Relaxed structures: Zr2MnZn

One point defect at a time was put into Zr2MnZn: Mn-on-Zn antisite; Zr-on-Zn antisite. The perfect cell has 32 atoms. Its lattice was held, and the atoms relaxed.

Zr2MnZn (P4/mmm), relaxed in r2SCAN+SOC:
{"group": "P4/mmm", "cell": {"a": 4.553, "c": 3.308}, "sites": [["Mn", "1a", 0, 0, 0], ["Zn", "1c", 0.5, 0.5, 0], ["Zr", "2e", 0, 0.5, 0.5]]}

A neutral Mn-on-Zn antisite in Zr2MnZn (P4/mmm), 32-atom cell, relaxed in r2SCAN:
{"group": "I4/mmm", "cell": {"a": 9.108, "c": 13.227}, "sites": [["Mn", "2b", 0, 0, 0.5], ["Mn", "8f", 0.25, 0.25, 0.25], ["Mn", "8h", 0.248, 0.248, 0], ["Zn", "2a", 0, 0, 0], ["Zn", "4c", 0, 0.5, 0], ["Zn", "4d", 0, 0.5, 0.25], ["Zn", "4e", 0, 0, 0.2503], ["Zr", "16n", 0, 0.2458, 0.3786], ["Zr", "16n", 0, 0.2506, 0.1254]]}

A neutral Mn-on-Zn antisite in Zr2MnZn (P4/mmm), 32-atom cell, relaxed in PBEsol:
{"group": "I4/mmm", "cell": {"a": 9.023, "c": 13.072}, "sites": [["Mn", "2b", 0, 0, 0.5], ["Mn", "8f", 0.25, 0.25, 0.25], ["Mn", "8h", 0.2481, 0.2481, 0], ["Zn", "2a", 0, 0, 0], ["Zn", "4c", 0, 0.5, 0], ["Zn", "4d", 0, 0.5, 0.25], ["Zn", "4e", 0, 0, 0.2498], ["Zr", "16n", 0, 0.2461, 0.3785], ["Zr", "16n", 0, 0.2508, 0.1255]]}

A neutral Mn-on-Zn antisite in Zr2MnZn (P4/mmm), 32-atom cell, relaxed in r2SCAN+SOC:
{"group": "I4/mmm", "cell": {"a": 9.105, "c": 13.233}, "sites": [["Mn", "2a", 0, 0, 0], ["Mn", "8f", 0.25, 0.25, 0.25], ["Mn", "8h", 0.2479, 0.2479, 0.5], ["Zn", "2b", 0, 0, 0.5], ["Zn", "4c", 0, 0.5, 0], ["Zn", "4d", 0, 0.5, 0.25], ["Zn", "4e", 0, 0, 0.2497], ["Zr", "16n", 0, 0.2458, 0.1214], ["Zr", "16n", 0, 0.2505, 0.3746]]}

A neutral Zr-on-Zn antisite in Zr2MnZn (P4/mmm), 32-atom cell, relaxed in r2SCAN:
{"group": "I4/mmm", "cell": {"a": 9.108, "c": 13.227}, "sites": [["Mn", "8f", 0.25, 0.25, 0.25], ["Mn", "8h", 0.249, 0.249, 0.5], ["Zn", "2a", 0, 0, 0], ["Zn", "4c", 0, 0.5, 0], ["Zn", "4d", 0, 0.5, 0.25], ["Zn", "4e", 0, 0, 0.2527], ["Zr", "2b", 0, 0, 0.5], ["Zr", "16n", 0, 0.2483, 0.1234], ["Zr", "16n", 0, 0.2556, 0.3707]]}

A neutral Zr-on-Zn antisite in Zr2MnZn (P4/mmm), 32-atom cell, relaxed in PBEsol:
{"group": "I4/mmm", "cell": {"a": 9.023, "c": 13.072}, "sites": [["Mn", "8f", 0.25, 0.25, 0.25], ["Mn", "8h", 0.2497, 0.2497, 0.5], ["Zn", "2a", 0, 0, 0], ["Zn", "4c", 0, 0.5, 0], ["Zn", "4d", 0, 0.5, 0.25], ["Zn", "4e", 0, 0, 0.2525], ["Zr", "2b", 0, 0, 0.5], ["Zr", "16n", 0, 0.2486, 0.1238], ["Zr", "16n", 0, 0.255, 0.3713]]}

A neutral Zr-on-Zn antisite in Zr2MnZn (P4/mmm), 32-atom cell, relaxed in r2SCAN+SOC:
{"group": "I4/mmm", "cell": {"a": 9.105, "c": 13.233}, "sites": [["Mn", "8f", 0.25, 0.25, 0.25], ["Mn", "8h", 0.2489, 0.2489, 0], ["Zn", "2b", 0, 0, 0.5], ["Zn", "4c", 0, 0.5, 0], ["Zn", "4d", 0, 0.5, 0.25], ["Zn", "4e", 0, 0, 0.2474], ["Zr", "2a", 0, 0, 0], ["Zr", "16n", 0, 0.2483, 0.3766], ["Zr", "16n", 0, 0.2556, 0.1293]]}
